Relaxed structures: W5Mo4

The outermost plane of W on both faces of a (100) film of W5Mo4 was replaced by Co, Ru or Ta. The film has 18 atoms in its cell. They relaxed, at the in-plane lattice that an earlier step gave it.

A (100) film of W5Mo4, about 9 Å thick, relaxed in PBEsol:
18
Lattice="9.4291 0 0 0 3.1433 0 0 0 20.8564" pbc="T T F"
Mo 3.132 0 6.652
W 6.326 0 6.681
W 9.415 0 6.652
W 1.583 1.572 8.038
Mo 4.716 1.572 8.033
Mo 7.862 1.572 8.052
Mo 0.009 0 9.666
W 3.154 0 9.657
W 6.285 0 9.657
W 1.57 1.572 11.2
Mo 4.715 1.572 11.19
W 7.868 1.572 11.2
Mo 0.008 0 12.823
W 3.141 0 12.818
Mo 6.291 0 12.804
Mo 1.592 1.572 14.204
W 4.738 1.572 14.204
W 7.827 1.572 14.176

A (100) film of W5Mo4, about 9 Å thick, with Co for the outermost W, relaxed in PBEsol:
18
Lattice="9.4291 0 0 0 3.1433 0 0 0 20.5526" pbc="T T F"
Mo 3.134 0 6.563
Co 6.336 0 6.847
Co 9.422 0 6.812
W 1.592 1.572 7.87
Mo 4.7 1.572 7.88
Mo 7.87 1.572 7.896
W 3.158 0 9.522
W 6.29 0 9.5
Mo 9.423 0 9.496
W 1.566 1.572 11.031
Mo 4.731 1.572 11.057
W 7.863 1.572 11.053
Mo 0.024 0 12.673
W 3.133 0 12.683
Mo 6.283 0 12.657
Co 4.731 1.572 13.741
Co 7.818 1.572 13.706
Mo 1.59 1.572 13.99

A (100) film of W5Mo4, about 9 Å thick, with Ru for the outermost W, relaxed in PBEsol:
18
Lattice="9.4291 0 0 0 3.1433 0 0 0 20.5526" pbc="T T F"
Mo 3.161 0 6.546
Ru 9.412 0 6.63
Ru 6.333 0 6.656
W 1.613 1.572 7.866
Mo 4.688 1.572 7.891
Mo 7.863 1.572 7.863
Mo 0 0 9.496
W 3.157 0 9.539
W 6.286 0 9.52
W 1.567 1.572 11.014
W 7.867 1.572 11.032
Mo 4.724 1.572 11.057
Mo 0.036 0 12.662
W 3.111 0 12.687
Mo 6.29 0 12.69
Ru 4.741 1.572 13.922
Ru 7.821 1.572 13.896
Mo 1.563 1.572 14.007

A (100) film of W5Mo4, about 9 Å thick, with Ta for the outermost W, relaxed in PBEsol:
18
Lattice="9.4291 0 0 0 3.1433 0 0 0 20.5526" pbc="T T F"
Ta 0.115 0 6.277
Ta 6.42 0 6.448
Mo 2.869 0 6.459
Mo 4.718 1.572 7.843
Mo 7.895 1.572 7.942
W 1.569 1.572 7.974
W 6.294 0 9.446
W 3.171 0 9.467
Mo 9.412 0 9.511
Mo 4.741 1.572 11.042
W 1.553 1.572 11.086
W 7.859 1.572 11.106
W 3.155 0 12.578
Mo 6.259 0 12.611
Mo 0.006 0 12.709
Mo 1.855 1.572 14.094
Ta 7.733 1.572 14.105
Ta 4.609 1.572 14.276
